Relaxed structures: In2Ga2S3Te

One point defect at a time was put into In2Ga2S3Te: Te-on-In antisite (6-fold site); In interstitial. The perfect cell has 32 atoms. Its lattice was held, and the atoms relaxed.

In2Ga2S3Te (Pm), relaxed in r2SCAN (our DFT code):
{"group": "Pm", "cell": {"a": 4.95, "b": 3.921, "c": 10.402, "beta": 91.49}, "sites": [["Ga", "1a", 0.1249, 0, 0.8632], ["Ga", "1b", 0.6139, 0.5, 0.6342], ["In", "1a", 0.9664, 0, 0.1085], ["In", "1b", 0.3894, 0.5, 0.4016], ["S", "1a", 0.0719, 0, 0.3521], ["S", "1a", 0.8841, 0, 0.6678], ["S", "1b", 0.3912, 0.5, 0.827], ["Te", "1b", 0.5582, 0.5, 0.1455]]}

In2Ga2S3Te (Pm), relaxed in r2SCAN+SOC (our DFT code):
{"group": "Pm", "cell": {"a": 4.957, "b": 3.919, "c": 10.399, "beta": 91.51}, "sites": [["Ga", "1a", 0.1249, 0, 0.8632], ["Ga", "1b", 0.6137, 0.5, 0.6343], ["In", "1a", 0.9662, 0, 0.1084], ["In", "1b", 0.3894, 0.5, 0.4017], ["S", "1a", 0.0725, 0, 0.352], ["S", "1a", 0.8837, 0, 0.6679], ["S", "1b", 0.3909, 0.5, 0.827], ["Te", "1b", 0.5587, 0.5, 0.1456]]}

In2Ga2S3Te (Pm), relaxed in LDA (CP2K) (doubtful: it relaxed to a cell whose proportions differ from the given one's by over 8%):
{"group": "Pm", "cell": {"a": 4.533, "b": 3.871, "c": 10.398, "beta": 90.97}, "sites": [["Ga", "1a", 0.1282, 0, 0.8611], ["Ga", "1b", 0.622, 0.5, 0.632], ["In", "1a", 0.9823, 0, 0.1072], ["In", "1b", 0.3687, 0.5, 0.4058], ["S", "1a", 0.0182, 0, 0.3563], ["S", "1a", 0.9251, 0, 0.6563], ["S", "1b", 0.4336, 0.5, 0.8358], ["Te", "1b", 0.5219, 0.5, 0.1455]]}

A neutral Te-on-In antisite (6-fold site) in In2Ga2S3Te (Pm), 32-atom cell, relaxed in r2SCAN (our DFT code):
32
Lattice="-4.95 7.8421 -0.0639 -4.95 -7.8421 -0.0639 -4.8136 0 10.3373" pbc="T T T"
Ga -4.285 0 1.321
Ga -4.324 -3.913 1.383
Ga -4.324 3.913 1.383
Ga -9.329 0 1.498
S -7.982 -1.955 1.723
S -7.982 1.955 1.723
S -2.973 -1.965 1.756
S -2.973 1.965 1.756
S -5.522 0 3.258
S -5.476 -3.899 3.397
S -5.476 3.899 3.397
S -10.482 0 3.45
Ga -6.841 -5.834 3.741
Ga -6.8 -1.95 3.709
Ga -6.8 1.95 3.709
Ga -6.841 5.834 3.741
In -7.993 -5.913 6.081
In -7.84 -1.934 6.128
In -7.84 1.934 6.128
In -7.993 5.913 6.081
S -4.601 0 6.323
S -9.443 -3.876 6.604
S -9.43 0 6.629
S -9.443 3.876 6.604
Te -11.994 -1.97 8.704
Te -11.994 1.97 8.704
Te -6.99 -1.959 8.838
Te -6.99 1.959 8.838
In -9.865 -3.894 9.137
In -9.95 0 9.128
In -9.865 3.894 9.137
Te -4.778 0 9.344

A neutral Te-on-In antisite (6-fold site) in In2Ga2S3Te (Pm), 32-atom cell, relaxed in PBEsol (our DFT code) (doubtful: it relaxed to a cell whose proportions differ from the given one's by over 8%):
32
Lattice="-4.585 7.7921 -0.0501 -4.585 -7.7921 -0.0501 -4.4888 0 10.4204" pbc="T T T"
Ga -3.992 -3.916 1.435
Ga -3.976 0 1.382
Ga -3.992 3.916 1.435
Ga -8.479 0 1.489
S -2.588 -1.963 1.694
S -7.13 -1.949 1.674
S -7.13 1.949 1.674
S -2.588 1.963 1.694
S -9.505 0 3.539
S -4.879 0 3.491
S -4.888 -3.917 3.573
S -4.888 3.917 3.573
Ga -6.309 -5.837 3.789
Ga -6.24 -1.954 3.799
Ga -6.24 1.954 3.799
Ga -6.309 5.837 3.789
In -7.56 -5.883 6.094
In -7.408 -1.945 6.145
In -7.408 1.945 6.145
In -7.56 5.883 6.094
S -4.586 0 6.463
S -9.043 -3.869 6.626
S -9.004 0 6.641
S -9.043 3.869 6.626
Te -11.303 -1.945 8.787
Te -11.303 1.945 8.787
Te -6.703 -1.969 8.898
Te -6.703 1.969 8.898
In -9.102 -3.895 9.239
In -9.125 0 9.219
In -9.102 3.895 9.239
Te -4.457 0 9.392

A neutral Te-on-In antisite (6-fold site) in In2Ga2S3Te (Pm), 32-atom cell, relaxed in r2SCAN+SOC (our DFT code):
32
Lattice="-4.9565 7.8374 -0.0648 -4.9565 -7.8374 -0.0648 -4.818 0 10.3332" pbc="T T T"
Ga -4.288 0 1.316
Ga -4.329 -3.909 1.381
Ga -4.329 3.909 1.381
Ga -9.328 0 1.509
S -7.989 -1.957 1.722
S -7.989 1.957 1.722
S -2.976 -1.965 1.753
S -2.976 1.965 1.753
S -5.529 0 3.253
S -5.481 -3.898 3.395
S -10.498 0 3.449
S -5.481 3.898 3.395
Ga -6.851 -5.83 3.738
Ga -6.805 -1.951 3.707
Ga -6.805 1.951 3.707
Ga -6.851 5.83 3.738
In -8.007 -5.911 6.076
In -7.852 -1.935 6.121
In -7.852 1.935 6.121
In -8.007 5.911 6.076
S -4.606 0 6.324
S -9.455 -3.874 6.602
S -9.438 0 6.623
S -9.455 3.874 6.602
Te -12.004 -1.968 8.696
Te -12.004 1.968 8.696
Te -7.002 -1.963 8.827
Te -7.002 1.963 8.827
In -9.885 -3.893 9.132
In -9.957 0 9.12
In -9.885 3.893 9.132
Te -4.78 0 9.365

A neutral Te-on-In antisite (6-fold site) in In2Ga2S3Te (Pm), 32-atom cell, relaxed in LDA (CP2K) (doubtful: it relaxed to a cell whose proportions differ from the given one's by over 8%):
32
Lattice="-4.533 7.7424 -0.0422 -4.533 -7.7424 -0.0422 -4.4537 0 10.3554" pbc="T T T"
Ga -3.956 -3.894 1.433
Ga -3.948 0 1.382
Ga -3.956 3.894 1.433
Ga -8.391 0 1.51
S -2.558 -1.952 1.682
S -7.044 -1.935 1.668
S -7.044 1.935 1.668
S -2.558 1.952 1.682
S -4.812 0 3.495
S -4.825 -3.893 3.568
S -9.393 0 3.55
S -4.825 3.893 3.568
Ga -6.243 -5.797 3.774
Ga -6.169 -1.943 3.783
Ga -6.169 1.943 3.783
Ga -6.243 5.797 3.774
In -7.469 -5.847 6.06
In -7.336 -1.936 6.1
In -7.336 1.936 6.1
In -7.469 5.847 6.06
S -4.544 0 6.422
S -8.961 -3.853 6.581
S -8.924 0 6.593
S -8.961 3.853 6.581
Te -11.173 -1.943 8.744
Te -11.173 1.943 8.744
Te -6.665 -1.968 8.845
Te -6.665 1.968 8.845
In -9.016 -3.884 9.191
In -9.039 0 9.17
In -9.016 3.884 9.191
Te -4.433 0 9.359

A neutral In interstitial in In2Ga2S3Te (Pm), 32-atom cell, relaxed in r2SCAN (our DFT code):
33
Lattice="-4.95 7.8421 -0.0639 -4.95 -7.8421 -0.0639 -4.8136 0 10.3373" pbc="T T T"
Ga -6.05 -5.921 0.806
In -9.19 -0.082 1.252
Ga -4.281 -4.128 1.428
Ga -4.306 -0.227 1.416
Ga -4.295 3.857 1.43
S -7.731 -2.235 1.708
S -7.636 1.968 1.688
S -2.914 -2.071 1.807
S -3.131 1.819 2.058
S -5.474 -0.153 3.399
S -5.366 3.877 3.468
S -5.283 -4.064 3.584
S -10.301 -0.143 3.553
Ga -6.687 1.898 3.744
Ga -6.717 -2.145 3.77
Ga -6.748 5.777 3.765
Ga -6.593 -6.008 3.931
In -7.815 -2.071 6.129
In -7.929 1.869 6.076
In -7.795 5.725 6.134
In -7.831 -5.975 6.171
S -4.416 -0.134 6.419
S -9.391 -4.021 6.463
S -9.374 -0.103 6.695
S -9.41 3.811 6.713
Te -11.868 -2.15 8.736
Te -6.725 1.855 8.723
Te -6.959 -2.02 8.816
Te -11.95 1.836 8.777
In -4.675 -0.265 8.929
In -9.526 -3.862 9.03
In -9.906 -0.13 9.195
In -9.937 3.814 9.22

A neutral In interstitial in In2Ga2S3Te (Pm), 32-atom cell, relaxed in PBEsol (our DFT code) (doubtful: it relaxed to a cell whose proportions differ from the given one's by over 8%):
33
Lattice="-4.585 7.7921 -0.0501 -4.585 -7.7921 -0.0501 -4.4888 0 10.4204" pbc="T T T"
Ga -5.511 -5.881 0.813
In -8.367 -0.145 1.325
Ga -3.768 -4.059 1.462
Ga -4.093 -0.312 1.46
Ga -4.085 3.882 1.479
S -6.772 1.927 1.649
S -6.909 -2.258 1.651
S -2.434 -2.039 1.732
S -2.933 1.793 2.06
S -4.72 -4.09 3.623
S -4.857 -0.22 3.638
S -9.367 -0.104 3.645
S -4.78 3.895 3.694
Ga -6.186 -2.184 3.836
Ga -6.086 1.867 3.828
Ga -6.211 5.779 3.845
Ga -6.138 -5.972 3.947
In -7.41 -2.088 6.135
In -7.456 1.842 6.057
In -7.423 5.727 6.134
In -7.362 -5.93 6.223
S -4.418 -0.085 6.548
S -9.003 -4.024 6.605
S -8.965 -0.111 6.65
S -8.995 3.775 6.63
Te -11.192 -2.093 8.788
Te -6.59 -2.011 8.844
Te -11.191 1.848 8.879
Te -6.643 1.852 8.888
In -4.35 -0.172 9.081
In -8.88 -3.865 9.184
In -9.015 -0.09 9.244
In -9.018 3.808 9.247

A neutral In interstitial in In2Ga2S3Te (Pm), 32-atom cell, relaxed in r2SCAN+SOC (our DFT code):
33
Lattice="-4.9565 7.8374 -0.0648 -4.9565 -7.8374 -0.0648 -4.818 0 10.3332" pbc="T T T"
Ga -6.059 -5.917 0.804
In -9.204 -0.081 1.25
Ga -4.289 -4.126 1.427
Ga -4.312 -0.227 1.414
Ga -4.298 3.854 1.429
S -7.744 -2.231 1.707
S -7.651 1.966 1.687
S -2.92 -2.07 1.806
S -3.133 1.816 2.056
S -5.481 -0.152 3.396
S -5.375 3.874 3.465
S -5.293 -4.06 3.582
S -10.316 -0.144 3.55
Ga -6.696 1.895 3.741
Ga -6.725 -2.142 3.768
Ga -6.758 5.773 3.761
Ga -6.601 -6.004 3.928
In -7.823 -2.069 6.126
In -7.94 1.867 6.072
In -7.803 5.72 6.13
In -7.84 -5.971 6.167
S -4.417 -0.135 6.417
S -9.398 -4.018 6.46
S -9.382 -0.104 6.694
S -9.418 3.807 6.71
Te -11.881 -2.148 8.731
Te -6.726 1.854 8.715
Te -6.962 -2.019 8.811
Te -11.961 1.836 8.771
In -4.678 -0.267 8.926
In -9.539 -3.856 9.027
In -9.921 -0.128 9.192
In -9.948 3.811 9.217

A neutral In interstitial in In2Ga2S3Te (Pm), 32-atom cell, relaxed in LDA (CP2K) (doubtful: it relaxed to a cell whose proportions differ from the given one's by over 8%):
33
Lattice="-4.533 7.7424 -0.0422 -4.533 -7.7424 -0.0422 -4.4537 0 10.3554" pbc="T T T"
Ga -5.455 -5.839 0.819
In -8.289 -0.139 1.333
Ga -3.736 -4.028 1.46
Ga -4.058 -0.307 1.457
Ga -4.052 3.863 1.476
S -6.833 -2.241 1.647
S -6.695 1.917 1.644
S -2.404 -2.02 1.718
S -2.912 1.785 2.051
S -4.663 -4.06 3.616
S -4.798 -0.219 3.631
S -9.255 -0.102 3.649
S -4.726 3.874 3.685
Ga -6.123 -2.169 3.822
Ga -6.022 1.854 3.812
Ga -6.148 5.746 3.83
Ga -6.076 -5.933 3.929
In -7.375 1.828 6.019
In -7.326 -2.075 6.103
In -7.337 5.69 6.101
In -7.285 -5.892 6.181
S -4.382 -0.087 6.505
S -8.917 -3.998 6.564
S -8.88 -0.113 6.61
S -8.907 3.751 6.591
Te -11.078 -2.082 8.752
Te -6.53 -2.005 8.8
Te -11.073 1.833 8.831
Te -6.585 1.834 8.833
In -4.314 -0.169 9.028
In -8.796 -3.857 9.135
In -8.924 -0.097 9.197
In -8.924 3.778 9.198
